Relaxed structures: Hf3VN4

The amount of W in Hf3VN4 was varied, by putting it in place of one Hf atom (site 1 of 3) in cells of 48 and 16 atoms. In each cell the atoms and the lattice relaxed.

Hf3VN4 (R-3m), relaxed in r2SCAN:
{"group": "R-3m", "cell": {"a": 3.165, "c": 60.491}, "sites": [["Hf", "6c", 0, 0, 0.0576], ["Hf", "6c", 0, 0, 0.1884], ["Hf", "6c", 0, 0, 0.4346], ["N", "3a", 0, 0, 0], ["N", "3b", 0, 0, 0.5], ["N", "6c", 0, 0, 0.1232], ["N", "6c", 0, 0, 0.2544], ["N", "6c", 0, 0, 0.3707], ["V", "6c", 0, 0, 0.3181]]}

Hf3VN4 (R-3m), relaxed in PBEsol:
{"group": "R-3m", "cell": {"a": 3.14, "c": 60.178}, "sites": [["Hf", "6c", 0, 0, 0.0575], ["Hf", "6c", 0, 0, 0.1884], ["Hf", "6c", 0, 0, 0.4344], ["N", "3a", 0, 0, 0], ["N", "3b", 0, 0, 0.5], ["N", "6c", 0, 0, 0.1231], ["N", "6c", 0, 0, 0.2544], ["N", "6c", 0, 0, 0.3699], ["V", "6c", 0, 0, 0.3174]]}

Hf3VN4 (R-3m), relaxed in r2SCAN+rVV10:
{"group": "R-3m", "cell": {"a": 3.157, "c": 60.326}, "sites": [["Hf", "6c", 0, 0, 0.0576], ["Hf", "6c", 0, 0, 0.1884], ["Hf", "6c", 0, 0, 0.4345], ["N", "3a", 0, 0, 0], ["N", "3b", 0, 0, 0.5], ["N", "6c", 0, 0, 0.1232], ["N", "6c", 0, 0, 0.2544], ["N", "6c", 0, 0, 0.3706], ["V", "6c", 0, 0, 0.3181]]}

Hf3VN4 (R-3m), relaxed in HSE06:
{"group": "R-3m", "cell": {"a": 3.162, "c": 60.256}, "sites": [["Hf", "6c", 0, 0, 0.0573], ["Hf", "6c", 0, 0, 0.1885], ["Hf", "6c", 0, 0, 0.4342], ["N", "3a", 0, 0, 0], ["N", "3b", 0, 0, 0.5], ["N", "6c", 0, 0, 0.1231], ["N", "6c", 0, 0, 0.2548], ["N", "6c", 0, 0, 0.3702], ["V", "6c", 0, 0, 0.319]]}

Hf3VN4 (R-3m), relaxed in HISS:
{"group": "R-3m", "cell": {"a": 3.157, "c": 60.093}, "sites": [["Hf", "6c", 0, 0, 0.0572], ["Hf", "6c", 0, 0, 0.1886], ["Hf", "6c", 0, 0, 0.4343], ["N", "3a", 0, 0, 0], ["N", "3b", 0, 0, 0.5], ["N", "6c", 0, 0, 0.1231], ["N", "6c", 0, 0, 0.2548], ["N", "6c", 0, 0, 0.3704], ["V", "6c", 0, 0, 0.3192]]}

W substituting for Hf (site 1 of 3) in Hf3VN4 (R-3m), 5.56% W, relaxed in r2SCAN:
48
Lattice="-4.7418 -2.7377 -0.0001 4.7426 -2.7391 0.0001 1.5811 0.9128 20.1049" pbc="T T T"
N -1.58 -2.724 0.001
N 1.593 -2.746 0.001
V -3.177 -1.834 0.922
V 0.018 -1.834 0.921
V 3.163 -1.807 0.921
N 0 -3.655 2.263
N -1.577 -0.91 2.267
N 1.578 -0.911 2.263
Hf -1.58 -2.737 3.498
Hf 1.582 -2.739 3.498
Hf 0 0 3.473
N -3.156 -1.822 4.774
N 0 -1.83 4.776
N 3.158 -1.824 4.776
Hf 0.002 -3.689 6.116
Hf -1.549 -0.894 6.116
Hf 1.549 -0.893 6.116
N -1.58 -2.738 7.47
N 1.581 -2.738 7.47
N 0.001 0 7.478
Hf -3.2 -1.848 8.789
Hf 0.001 -1.78 8.787
Hf 3.202 -1.849 8.787
N 0.001 -3.562 10.053
N -1.657 -0.957 10.053
N 1.658 -0.958 10.053
W 0.001 0.001 11.17
Hf -1.58 -2.738 11.41
Hf 1.581 -2.739 11.41
N -3.174 -1.832 12.638
N 0 -1.811 12.638
N 3.174 -1.833 12.638
Hf 0.001 -3.711 13.988
Hf -1.529 -0.883 13.988
Hf 1.529 -0.883 13.988
N -1.58 -2.738 15.3
N 1.581 -2.739 15.3
N 0 0 15.358
Hf -3.181 -1.837 16.607
Hf 0 -1.802 16.605
Hf 3.182 -1.838 16.605
N 0 -3.644 17.844
N -1.585 -0.915 17.845
N 1.587 -0.917 17.844
V -1.579 -2.74 19.176
V 1.58 -2.737 19.176
V -0.003 -0.002 19.19
N 1.569 0.906 20.099

W substituting for Hf (site 1 of 3) in Hf3VN4 (R-3m), 5.56% W, relaxed in PBEsol:
48
Lattice="-4.7019 -2.7147 -0.0006 4.7024 -2.7155 0.0003 1.5694 0.9061 20.0072" pbc="T T T"
V -3.16 -1.825 0.959
V 0.027 -1.824 0.954
V 3.136 -1.78 0.955
N 0 -3.621 2.202
N -1.565 -0.904 2.204
N 1.566 -0.905 2.202
Hf -1.567 -2.714 3.472
Hf 1.569 -2.716 3.472
Hf -0.001 0 3.46
N -3.131 -1.808 4.746
N 0 -1.813 4.746
N 3.133 -1.809 4.747
Hf 0.001 -3.636 6.078
Hf -1.554 -0.897 6.078
Hf 1.554 -0.897 6.079
N -1.567 -2.715 7.426
N 1.567 -2.715 7.426
N 0.001 0 7.432
Hf -3.154 -1.821 8.729
Hf 0 -1.786 8.729
Hf 3.155 -1.822 8.729
N 0.001 -3.569 10.013
N -1.611 -0.93 10.012
N 1.612 -0.93 10.013
W 0 0 11.189
Hf -1.566 -2.714 11.343
Hf 1.569 -2.714 11.343
N -3.147 -1.817 12.587
N 0.002 -1.794 12.588
N 3.15 -1.817 12.588
Hf 0.003 -3.656 13.928
Hf -1.533 -0.885 13.927
Hf 1.537 -0.885 13.928
N -1.565 -2.713 15.235
N 1.57 -2.714 15.235
N 0.002 0.001 15.263
Hf -3.149 -1.818 16.531
Hf 0.002 -1.79 16.531
Hf 3.153 -1.819 16.531
N 0.002 -3.616 17.802
N -1.568 -0.905 17.803
N 1.572 -0.905 17.802
V -1.564 -2.713 19.033
V 1.571 -2.714 19.033
V -0.001 -0.001 19.082
N 0.003 -1.792 20.005
N 3.152 -1.817 20.005
N 1.554 0.897 20.002

W substituting for Hf (site 1 of 3) in Hf3VN4 (R-3m), 5.56% W, relaxed in r2SCAN+rVV10:
48
Lattice="-4.7306 -2.7312 -0.0002 4.7308 -2.7317 0.0001 1.5775 0.9108 20.0558" pbc="T T T"
N -1.577 -2.717 0.001
N 1.589 -2.739 0.001
V -3.17 -1.83 0.925
V 0.017 -1.83 0.924
V 3.155 -1.802 0.924
N 0 -3.645 2.25
N 1.574 -0.909 2.25
N -1.573 -0.908 2.254
Hf -1.577 -2.73 3.488
Hf 1.578 -2.732 3.488
Hf 0 0 3.465
N -3.149 -1.818 4.762
N 0 -1.826 4.762
N 3.15 -1.819 4.763
Hf 0.001 -3.676 6.1
Hf -1.548 -0.894 6.1
Hf 1.548 -0.893 6.1
N -1.577 -2.732 7.451
N 1.577 -2.731 7.451
N 0 0 7.457
Hf -3.192 -1.843 8.764
Hf 0 -1.777 8.764
Hf 3.192 -1.843 8.764
N 0 -3.556 10.029
N -1.651 -0.953 10.028
N 1.651 -0.953 10.029
W -0.001 0 11.153
Hf -1.576 -2.731 11.38
Hf 1.578 -2.731 11.38
N -3.165 -1.828 12.609
N 0.001 -1.806 12.609
N 3.167 -1.828 12.61
Hf 0.001 -3.698 13.956
Hf -1.528 -0.882 13.956
Hf 1.529 -0.882 13.956
N -1.576 -2.731 15.264
N 1.578 -2.731 15.264
N 0.001 0.001 15.318
Hf -3.172 -1.831 16.568
Hf 0 -1.799 16.565
Hf 3.173 -1.832 16.565
N 0 -3.635 17.808
N -1.581 -0.913 17.809
N 1.583 -0.914 17.808
V -1.575 -2.732 19.124
V 1.578 -2.729 19.124
V -0.002 -0.001 19.137
N 1.565 0.904 20.051
